Relaxed structures: Ti2Mo2S7Te

In Ti2Mo2S7Te, one Ti atom in 8 (3-fold site) was replaced by Zr, In or Bi. All runs used one cell of 48 atoms, in which the atoms and the lattice relaxed.

Ti2Mo2S7Te (P3m1), spin-polarized, relaxed in r2SCAN+D3(BJ):
{"group": "P3m1", "cell": {"a": 3.254, "c": 25.148}, "sites": [["Mo", "1c", "2/3", "1/3", 0.1357], ["Mo", "1c", "2/3", "1/3", 0.6197], ["S", "1a", 0, 0, 0.075], ["S", "1a", 0, 0, 0.1965], ["S", "1a", 0, 0, 0.5589], ["S", "1a", 0, 0, 0.6803], ["S", "1c", "2/3", "1/3", 0.3173], ["S", "1c", "2/3", "1/3", 0.4376], ["S", "1c", "2/3", "1/3", 0.8013], ["Te", "1c", "2/3", "1/3", 0.9431], ["Ti", "1a", 0, 0, 0.3776], ["Ti", "1a", 0, 0, 0.8571]]}

Ti2Mo2S7Te (P3m1), spin-polarized, relaxed in rVV10:
{"group": "P3m1", "cell": {"a": 3.307, "c": 25.248}, "sites": [["Mo", "1b", "1/3", "2/3", 0.136], ["Mo", "1b", "1/3", "2/3", 0.6194], ["S", "1b", "1/3", "2/3", 0.317], ["S", "1b", "1/3", "2/3", 0.438], ["S", "1b", "1/3", "2/3", 0.8011], ["S", "1c", "2/3", "1/3", 0.0747], ["S", "1c", "2/3", "1/3", 0.1974], ["S", "1c", "2/3", "1/3", 0.5581], ["S", "1c", "2/3", "1/3", 0.6806], ["Te", "1b", "1/3", "2/3", 0.9431], ["Ti", "1c", "2/3", "1/3", 0.3776], ["Ti", "1c", "2/3", "1/3", 0.857]]}

Zr substituting for Ti (3-fold site) in Ti2Mo2S7Te (P3m1), 1 in 8, spin-polarized, relaxed in r2SCAN+D3(BJ):
{"group": "P3m1", "cell": {"a": 6.525, "c": 25.22}, "sites": [["Mo", "1b", "1/3", "2/3", 0.3812], ["Mo", "1b", "1/3", "2/3", 0.8634], ["Mo", "3d", 0.3333, 0.1667, 0.3812], ["Mo", "3d", 0.3333, "1/6", 0.8635], ["S", "1a", 0, 0, 0.3208], ["S", "1a", 0, 0, 0.4417], ["S", "1a", 0, 0, 0.8029], ["S", "1a", 0, 0, 0.9239], ["S", "1b", "1/3", "2/3", 0.1984], ["S", "1b", "1/3", "2/3", 0.5627], ["S", "1b", "1/3", "2/3", 0.6824], ["S", "3d", 0.0002, 0.5001, 0.3208], ["S", "3d", 0.0002, 0.5001, 0.9239], ["S", "3d", 0.3333, 0.1667, 0.6824], ["S", "3d", 0.3333, 0.1667, 0.5627], ["S", "3d", 0.3462, 0.1731, 0.2012], ["S", "3d", 0.5, 0.0001, 0.4417], ["S", "3d", 0.5, 0.0001, 0.8029], ["Te", "1b", "1/3", "2/3", 0.0575], ["Te", "3d", 0.3391, 0.1696, 0.0543], ["Ti", "1a", 0, 0, 0.6224], ["Ti", "3d", 0, 0.5, 0.6224], ["Ti", "3d", 0.0002, 0.5001, 0.143], ["Zr", "1a", 0, 0, 0.1431]]}

Zr substituting for Ti (3-fold site) in Ti2Mo2S7Te (P3m1), 1 in 8, spin-polarized, relaxed in rVV10:
{"group": "P3m1", "cell": {"a": 6.625, "c": 25.328}, "sites": [["Mo", "1b", "1/3", "2/3", 0.3816], ["Mo", "1b", "1/3", "2/3", 0.863], ["Mo", "3d", 0.3333, 0.1667, 0.3816], ["Mo", "3d", 0.3334, 0.1667, 0.863], ["S", "1a", 0, 0, 0.3206], ["S", "1a", 0, 0, 0.4426], ["S", "1a", 0, 0, 0.8019], ["S", "1a", 0, 0, 0.9241], ["S", "1b", "1/3", "2/3", 0.1983], ["S", "1b", "1/3", "2/3", 0.5623], ["S", "1b", "1/3", "2/3", 0.6827], ["S", "3d", 0.0002, 0.5001, 0.924], ["S", "3d", 0.0003, 0.5001, 0.3206], ["S", "3d", 0.3333, 0.1667, 0.6827], ["S", "3d", 0.3333, 0.1667, 0.5623], ["S", "3d", 0.3467, 0.1734, 0.2015], ["S", "3d", 0.5, 0.0001, 0.8019], ["S", "3d", 0.5, 0.0001, 0.4427], ["Te", "1b", "1/3", "2/3", 0.0575], ["Te", "3d", 0.3383, 0.1692, 0.054], ["Ti", "1a", 0, 0, 0.6224], ["Ti", "3d", 0.5, 0, 0.6224], ["Ti", "3d", 0.5002, 0.0003, 0.1431], ["Zr", "1a", 0, 0, 0.1436]]}

In substituting for Ti (3-fold site) in Ti2Mo2S7Te (P3m1), 1 in 8, spin-polarized, relaxed in r2SCAN+D3(BJ):
{"group": "P3m1", "cell": {"a": 6.548, "c": 25.154}, "sites": [["In", "1a", 0, 0, 0.1442], ["Mo", "1b", "1/3", "2/3", 0.3809], ["Mo", "1b", "1/3", "2/3", 0.8636], ["Mo", "3d", 0.3333, 0.1667, 0.3809], ["Mo", "3d", 0.3334, 0.1667, 0.8636], ["S", "1a", 0, 0, 0.3205], ["S", "1a", 0, 0, 0.4415], ["S", "1a", 0, 0, 0.803], ["S", "1a", 0, 0, 0.9241], ["S", "1b", "1/3", "2/3", 0.1955], ["S", "1b", "1/3", "2/3", 0.5626], ["S", "1b", "1/3", "2/3", 0.6825], ["S", "3d", 0, 0.5, 0.4414], ["S", "3d", 0.0001, 0.5001, 0.3205], ["S", "3d", 0.0005, 0.5002, 0.924], ["S", "3d", 0.3333, 0.1666, 0.6824], ["S", "3d", 0.3334, 0.1667, 0.5626], ["S", "3d", 0.3517, 0.1759, 0.2018], ["S", "3d", 0.5, 0.0001, 0.803], ["Te", "1b", "1/3", "2/3", 0.0637], ["Te", "3d", 0.3515, 0.1758, 0.0537], ["Ti", "1a", 0, 0, 0.6224], ["Ti", "3d", 0.5, 0, 0.6224], ["Ti", "3d", 0.5064, 0.0129, 0.1419]]}

In substituting for Ti (3-fold site) in Ti2Mo2S7Te (P3m1), 1 in 8, spin-polarized, relaxed in rVV10:
{"group": "P3m1", "cell": {"a": 6.64, "c": 25.328}, "sites": [["In", "1a", 0, 0, 0.1456], ["Mo", "1b", "1/3", "2/3", 0.3817], ["Mo", "1b", "1/3", "2/3", 0.8626], ["Mo", "3d", 0.3333, 0.1667, 0.3816], ["Mo", "3d", 0.3334, 0.1667, 0.8627], ["S", "1a", 0, 0, 0.3207], ["S", "1a", 0, 0, 0.4426], ["S", "1a", 0, 0, 0.8016], ["S", "1a", 0, 0, 0.9236], ["S", "1b", "1/3", "2/3", 0.1962], ["S", "1b", "1/3", "2/3", 0.5622], ["S", "1b", "1/3", "2/3", 0.6826], ["S", "3d", 0.0003, 0.5002, 0.3208], ["S", "3d", 0.0006, 0.5003, 0.9236], ["S", "3d", 0.3333, 0.1666, 0.6825], ["S", "3d", 0.3334, 0.1667, 0.5622], ["S", "3d", 0.3551, 0.1776, 0.2032], ["S", "3d", 0.5, 0.0001, 0.4426], ["S", "3d", 0.5001, 0.0001, 0.8016], ["Te", "1b", "1/3", "2/3", 0.063], ["Te", "3d", 0.3518, 0.1759, 0.0527], ["Ti", "1a", 0, 0, 0.6221], ["Ti", "3d", 0.5, 0, 0.6223], ["Ti", "3d", 0.5064, 0.0128, 0.1428]]}

Bi substituting for Ti (3-fold site) in Ti2Mo2S7Te (P3m1), 1 in 8, spin-polarized, relaxed in r2SCAN+D3(BJ):
{"group": "P3m1", "cell": {"a": 6.557, "c": 25.276}, "sites": [["Bi", "1a", 0, 0, 0.149], ["Mo", "1b", "1/3", "2/3", 0.3824], ["Mo", "1b", "1/3", "2/3", 0.8624], ["Mo", "3d", 0.3333, 0.1667, 0.3822], ["Mo", "3d", 0.3333, 0.1667, 0.8625], ["S", "1a", 0, 0, 0.322], ["S", "1a", 0, 0, 0.4423], ["S", "1a", 0, 0, 0.8022], ["S", "1a", 0, 0, 0.9226], ["S", "1b", "1/3", "2/3", 0.1938], ["S", "1b", "1/3", "2/3", 0.563], ["S", "1b", "1/3", "2/3", 0.6821], ["S", "3d", 0.0005, 0.5002, 0.9225], ["S", "3d", 0.0009, 0.5004, 0.3222], ["S", "3d", 0.3333, 0.1667, 0.6821], ["S", "3d", 0.3333, 0.1667, 0.563], ["S", "3d", 0.3737, 0.1869, 0.2042], ["S", "3d", 0.5001, 0.0001, 0.8022], ["S", "3d", 0.5002, 0.0003, 0.4425], ["Te", "1b", "1/3", "2/3", 0.062], ["Te", "3d", 0.3543, 0.1772, 0.0517], ["Ti", "1a", 0, 0, 0.6224], ["Ti", "3d", 0, 0.5, 0.6225], ["Ti", "3d", 0.506, 0.0121, 0.1402]]}

Bi substituting for Ti (3-fold site) in Ti2Mo2S7Te (P3m1), 1 in 8, spin-polarized, relaxed in rVV10:
{"group": "P3m1", "cell": {"a": 6.65, "c": 25.44}, "sites": [["Bi", "1a", 0, 0, 0.1487], ["Mo", "1b", "1/3", "2/3", 0.3832], ["Mo", "1b", "1/3", "2/3", 0.8615], ["Mo", "3d", 0.3333, 0.1666, 0.3828], ["Mo", "3d", 0.3333, 0.1667, 0.8616], ["S", "1a", 0, 0, 0.3222], ["S", "1a", 0, 0, 0.4435], ["S", "1a", 0, 0, 0.8008], ["S", "1a", 0, 0, 0.9222], ["S", "1b", "1/3", "2/3", 0.1953], ["S", "1b", "1/3", "2/3", 0.5626], ["S", "1b", "1/3", "2/3", 0.6823], ["S", "3d", 0.0005, 0.5003, 0.9221], ["S", "3d", 0.0011, 0.5005, 0.3224], ["S", "3d", 0.3333, 0.1666, 0.6823], ["S", "3d", 0.3334, 0.1667, 0.5626], ["S", "3d", 0.3754, 0.1877, 0.2054], ["S", "3d", 0.5001, 0.0001, 0.8008], ["S", "3d", 0.5002, 0.0004, 0.4436], ["Te", "1b", "1/3", "2/3", 0.0612], ["Te", "3d", 0.3531, 0.1766, 0.0507], ["Ti", "1a", 0, 0, 0.6222], ["Ti", "3d", 0, 0.5, 0.6223], ["Ti", "3d", 0.5046, 0.0092, 0.1416]]}
